Relaxed structures: Y2Co2Ga

In Y2Co2Ga, a fraction x of the Ga atoms was replaced by In. Every composition used one cell of 10 atoms with 2 of these sites, and the atoms and the lattice relaxed.

Y4Co4InGa (C2/m), spin-polarized, relaxed in PBEsol:
{"group": "C2/m", "cell": {"a": 9.194, "b": 5.424, "c": 8.223, "beta": 116.53}, "sites": [["Co", "8j", 0.0045, 0.2933, 0.7422], ["Ga", "2c", 0, 0, 0.5], ["In", "2a", 0, 0, 0], ["Y", "4i", 0.2074, 0.5, 0.1092], ["Y", "4i", 0.2077, 0.5, 0.5983]]}

Y4Co4InGa (C2/m), spin-polarized, relaxed in HSE06 (doubtful):
{"group": "C2/m", "cell": {"a": 10.155, "b": 5.232, "c": 8.957, "beta": 118.44}, "sites": [["Co", "8j", 0.0122, 0.2642, 0.2424], ["Ga", "2a", 0, 0, 0], ["In", "2c", 0, 0, 0.5], ["Y", "4i", 0.1893, 0.5, 0.0933], ["Y", "4i", 0.1982, 0.5, 0.5952]]}
